Relaxed structures: KTl2TaSe4

The amount of Cd in KTl2TaSe4 was varied, by putting it in place of one Tl atom in cells of 32 and 16 atoms. In each cell the atoms and the lattice relaxed.

KTl2TaSe4 (I-42m), relaxed in TPSS (VASP):
{"group": "I-42m", "cell": {"a": 7.987, "c": 8.125}, "sites": [["K", "2a", 0, 0, 0], ["Se", "8i", 0.1779, 0.1779, 0.3346], ["Ta", "2b", 0, 0, 0.5], ["Tl", "4c", 0, 0.5, 0]]}

Cd substituting for Tl in KTl2TaSe4 (I-42m), 12.5% Cd, spin-polarized, relaxed in r2SCAN (VASP):
{"group": "F222", "cell": {"a": 15.582, "b": 15.952, "c": 16.183}, "sites": [["Cd", "4c", 0.25, 0.25, 0.25], ["K", "8f", 0, 0.247, 0.5], ["K", "8i", 0.25, 0.0022, 0.25], ["Se", "16k", 0.0819, 0.161, 0.8314], ["Se", "16k", 0.1073, 0.1654, 0.3315], ["Se", "16k", 0.1597, 0.0901, 0.5833], ["Se", "16k", 0.1599, 0.0867, 0.0832], ["Ta", "8e", 0.249, 0, 0.5], ["Ta", "8j", 0.0094, 0.25, 0.25], ["Tl", "4a", 0, 0, 0], ["Tl", "4b", 0, 0, 0.5], ["Tl", "4d", 0.25, 0.25, 0.75], ["Tl", "8g", 0, 0, 0.2603], ["Tl", "8h", 0.25, 0.25, 0.0084]]}

Cd substituting for Tl in KTl2TaSe4 (I-42m), 12.5% Cd, spin-polarized, relaxed in PBEsol (VASP):
{"group": "F222", "cell": {"a": 15.307, "b": 15.644, "c": 15.934}, "sites": [["Cd", "4c", 0.25, 0.25, 0.25], ["K", "8f", 0, 0.2487, 0.5], ["K", "8i", 0.25, 0.0003, 0.25], ["Se", "16k", 0.084, 0.1584, 0.8305], ["Se", "16k", 0.1091, 0.1639, 0.3329], ["Se", "16k", 0.1578, 0.0881, 0.0839], ["Se", "16k", 0.1581, 0.0928, 0.5833], ["Ta", "8e", 0.2489, 0, 0.5], ["Ta", "8j", 0.0096, 0.25, 0.25], ["Tl", "4a", 0, 0, 0], ["Tl", "4b", 0, 0, 0.5], ["Tl", "4d", 0.25, 0.25, 0.75], ["Tl", "8g", 0, 0, 0.264], ["Tl", "8h", 0.25, 0.25, 0.0096]]}

Cd substituting for Tl in KTl2TaSe4 (I-42m), 25% Cd, spin-polarized, relaxed in r2SCAN (VASP):
16
Lattice="0 7.9883 0 7.615 0 0 0 0 -8.0953" pbc="T T T"
Se 5.343 2.637 -6.799
Se 2.272 5.351 -6.799
Se 1.393 1.415 -5.402
Se 6.222 6.573 -5.402
Ta 0 0 -4.048
Tl 3.807 0 -4.048
Tl 0 3.994 -4.048
K 3.807 3.994 -4.048
Se 6.222 1.415 -2.693
Se 1.393 6.573 -2.693
Se 2.272 2.637 -1.296
Se 5.343 5.351 -1.296
K 0 0 0
Tl 3.807 0 0
Cd 0 3.994 0
Ta 3.807 3.994 0

Cd substituting for Tl in KTl2TaSe4 (I-42m), 25% Cd, spin-polarized, relaxed in PBEsol (VASP) (doubtful):
16
Lattice="0 7.842 0 7.4826 0 0 0 0 -7.9607" pbc="T T T"
Se 5.282 2.564 -6.677
Se 2.2 5.278 -6.677
Se 1.396 1.42 -5.322
Se 6.087 6.422 -5.322
Ta 0 0 -3.98
Tl 3.741 0 -3.98
Tl 0 3.921 -3.98
K 3.741 3.921 -3.98
Se 6.087 1.42 -2.639
Se 1.396 6.422 -2.639
Se 2.2 2.564 -1.284
Se 5.282 5.278 -1.284
K 0 0 0
Tl 3.741 0 0
Cd 0 3.921 0
Ta 3.741 3.921 0

Cd substituting for Tl in KTl2TaSe4 (I-42m), 25% Cd, spin-polarized, relaxed in TPSS (VASP) (doubtful):
16
Lattice="0 8.0037 0 7.6498 0 0 0 0 -8.1271" pbc="T T T"
Se 5.364 2.634 -6.826
Se 2.285 5.37 -6.826
Se 1.401 1.426 -5.421
Se 6.249 6.578 -5.421
Ta 0 0 -4.064
Tl 3.825 0 -4.064
Tl 0 4.002 -4.064
K 3.825 4.002 -4.064
Se 6.249 1.426 -2.706
Se 1.401 6.578 -2.706
Se 2.285 2.634 -1.301
Se 5.364 5.37 -1.301
K 0 0 0
Tl 3.825 0 0
Cd 0 4.002 0
Ta 3.825 4.002 0
